Nb3Ge2 (P4/mbm)

The starting structure is a calculated one from the Open Quantum Materials Database.

How was it computed?
The geometry is from r2SCAN (our DFT code, 500 eV cutoff) under symmetry constraints. Single-point runs followed with the hybrid HSE06 (our DFT code). Values from PBEsol (our DFT code) and the machine-learned potential PET-OMat-S follow a separate relaxation.

Computing times, on virtual CPUs of a shared AMD EPYC server
Method | k-points | One run
r2SCAN (our DFT code) | 5×5×10 | 48 s on 1 CPU
r2SCAN (VASP) | 5×5×10 | not given
PBEsol (our DFT code) | 5×5×10 | 29 s on 1 CPU
r2SCAN+D3(BJ) (our DFT code) | 5×5×10 | 35 s on 1 CPU
mBEEF (VASP) | 5×5×10 | not given
HSE06 (our DFT code) | 5×5×10 | 66 s on 8 CPUs
HSE03 (our DFT code) | 5×5×10 | 48 s on 8 CPUs
PET-OMat-S | n/a | under 1 s on 1 CPU
PBEsol+DMFT (w2dynamics) | 10×6×6 | not given
One run is the wall time to compute the 10-atom cell from scratch, at fixed geometry with those k-points, plus any analysis of its bands, orbitals and charges, which differs between methods. DMFT's k-points and times are for primitive cells, which can have fewer atoms, and one run covers its bands and all the iterations of its loop.

HSE06 tends to make a metal's bands too wide and its moments too large, so a GGA is often nearer to measurement. The density of states is a broadened average over interpolated bands, and can be 20% or more from the value at the Fermi level itself.

Where are the atoms?
The crystal is tetragonal (P4/mbm). Its primitive cell in POSCAR format:
Nb3Ge2
1.0
6.8512 0 0
0 6.8512 0
0 0 3.5644
Ge Nb
4 6
Direct
0.3673 0.8673 0
0.6327 0.1327 0
0.1327 0.3673 0
0.8673 0.6327 0
0 0 0
0.5 0.5 0
0.1685 0.6685 0.5
0.8315 0.3315 0.5
0.3315 0.1685 0.5
0.6685 0.8315 0.5

What does the calculation predict?
Property | r2SCAN | HSE06 | PBEsol | PET-OMat-S
Formation energy (eV/atom) | −0.497 | n/a | −0.506 | −0.429
Volume per atom (Å³) | 16.73 | n/a | 16.39 | 17.02
Bulk modulus (GPa) | n/a | n/a | 192 | 174
Density of states at E_F (states/eV per atom) | 0.56 | 0.46 | 0.63 | n/a
Shear modulus (GPa) | n/a | n/a | 97 | 63
Debye temperature from elasticity (K) | n/a | n/a | 438 | 357
Highest phonon at Γ (cm⁻¹) | n/a | n/a | 295 | 276

It has no band gap in r2SCAN, and the states at the Fermi level are mainly Nb d. It has none in HSE06 or HSE03 either. Dynamical mean-field theory (PBEsol+DMFT in w2dynamics; U = 3 eV and J = 0.48 eV on Nb d) describes the paramagnet at 600 K. Such results depend on U and J. The paramagnet is a Fermi liquid. It has a mass enhancement of 1.1 and no large unscreened d moment.

What is known of its stability?
At 0 K, PBEsol finds no imaginary vibration at the zone centre.